Monoclinic Sr4O2IBr3 from first principles

This crystal was derived from Sr2OI2 (Ibam) by replacing 75% of the I by Br in an ordered pattern.

How was it computed?
r2SCAN: meta-GGA DFT (our DFT code), gave the structure
HSE06: hybrid DFT (Quantum ESPRESSO), at the r2SCAN geometry
PBEsol: plane-wave DFT (our DFT code), relaxed for itself

Computing times, on virtual CPUs of a shared AMD EPYC server
Method | k-points | One run
r2SCAN (our DFT code) | 5×5×5 | 2.2 min on 1 CPU
PBEsol (our DFT code) | 5×5×5 | 80 s on 1 CPU
TASK (GPAW) | 5×5×5 | not given
r2SCAN+D3(BJ) (our DFT code) | 5×5×5 | 64 s on 1 CPU
HSE06 (Quantum ESPRESSO) | 3×3×3 | not given
DSH (our DFT code) | 3×3×3 | 1.9 min on 1 CPU
One run is the wall time to compute the 10-atom cell from scratch, at fixed geometry with those k-points, plus any analysis of its bands, orbitals and charges, which differs between methods. One run of DSH (our DFT code) leaves out the run for its permittivity.

Spin-orbit coupling is left out of the properties listed below, though the crystal holds I. The formation energy's elemental references include the Br2 molecule and the I2 molecule.

What does the calculation predict?
Property | Method and value
Band gap (eV) | r2SCAN gives 4.07, HSE06 gives 4.67, PBEsol gives 3.43
Formation energy (eV/atom) | r2SCAN gives −2.684, PBEsol gives −2.476
Volume per atom (Å³) | r2SCAN gives 28.69, PBEsol gives 27.62
Mean static permittivity | r2SCAN gives 10.2, PBEsol gives 10.8

In r2SCAN the gap is nearly direct; the valence edge is mainly O p. The hybrid DSH in our DFT code disagrees on the band gap, giving 6.22 eV.

What is known of its stability?
At 0 K, r2SCAN finds no imaginary vibration at the zone centre. Its r2SCAN energy of mixing from Sr2OI2 and Sr2OBr2 in the Ibam structure is +8 meV/atom.

Where are the atoms?
The crystal is monoclinic (Cm). Its primitive cell in POSCAR format:
Sr4O2IBr3
1.0
-6.1626 -3.1958 -3.59
6.1626 -3.1958 3.59
-6.2075 3.1958 3.6664
O Sr Br I
2 4 3 1
Direct
0.7517 0.7494 0.001
0.2516 0.2493 0.001
0.5996 0.673 0.2725
0.405 0.3294 0.7343
0.9103 0.185 0.0953
0.0849 0.8029 0.8878
0.8512 0.6483 0.4995
0.1469 0.3599 0.5069
0.6506 0.1392 0.7899
0.3482 0.8636 0.2118